Tetragonal Ir5CoAl4 from first principles

The starting structure is a calculated one from the Alexandria database (agm003646986).

Method
We optimised the atoms and lattice with plane-wave PBEsol in VASP, keeping the symmetry. We then ran r2SCAN (VASP) and OFR2 (VASP) on the result. For comparison we relaxed it with the machine-learned potential PET-OMat-S.

Computing times, on virtual CPUs of a shared Intel Xeon server
Method | k-points | One run
PBEsol (VASP) | 10×10×2 | not given
r2SCAN (VASP) | 10×10×2 | not given
OFR2 (VASP) | 10×10×2 | not given
PET-OMat-S | n/a | under 1 s on 1 CPU
PBEsol+DMFT (w2dynamics) | 12×12×2 | 16 min on 8 CPUs
One run is the wall time to compute the 10-atom cell from scratch, at fixed geometry with those k-points, plus any analysis of its bands, orbitals and charges, which differs between methods. DMFT's k-points and times are for primitive cells, which can have fewer atoms, and one run covers its bands and all the iterations of its loop.

OFR2 is an orbital-free form of r2SCAN, made for metals, which takes the density's Laplacian in place of the kinetic energy density. The density of states is a broadened average over interpolated bands, and can be 20% or more from the value at the Fermi level itself. The spins were started parallel, and another order may lie lower. A review of the runs doubts the spin moment per atom, density of states and formation energy from r2SCAN (VASP), as the run may have ended in a false, metastable or unconverged electronic or spin state.

Structure
The crystal is tetragonal (P4/mmm). Its primitive cell in POSCAR format:
Ir5CoAl4
1.0
2.9708 0 0
0 2.9708 0
0 0 14.9802
Al Co Ir
4 1 5
Direct
0 0 0.1963
0 0 0.8037
0 0 0.399
0 0 0.601
0 0 0
0.5 0.5 0.5
0.5 0.5 0.1008
0.5 0.5 0.8992
0.5 0.5 0.3004
0.5 0.5 0.6996

Properties
Formation energy (eV/atom): PBEsol gives −0.703, PET-OMat-S gives −0.715
Spin moment per atom (μB): PBEsol gives 0.28, r2SCAN gives 0.29, OFR2 gives 0.27
Volume per atom (Å³): PBEsol gives 13.22, PET-OMat-S gives 13.60
Bulk modulus (GPa): PET-OMat-S gives 230
Density of states at E_F (states/eV per atom): PBEsol gives 0.53, r2SCAN gives 0.44, OFR2 gives 0.39

It has no band gap in PBEsol, and the states at the Fermi level are mainly Co d and Ir d. Dynamical mean-field theory (PBEsol+DMFT in w2dynamics; U = 7.3 eV and J = 0.88 eV on Co d) describes the paramagnet at 600 K. Such results depend on U and J. The paramagnet is a bad metal, in which d electrons of Co scatter too strongly to form quasiparticles, so it has no mass enhancement. It has unscreened d moments of up to 1.8 μB.

Stability
At 0 K, PET-OMat-S finds it unstable, with imaginary vibration in a supercell of 40 atoms (down to 91i cm⁻¹).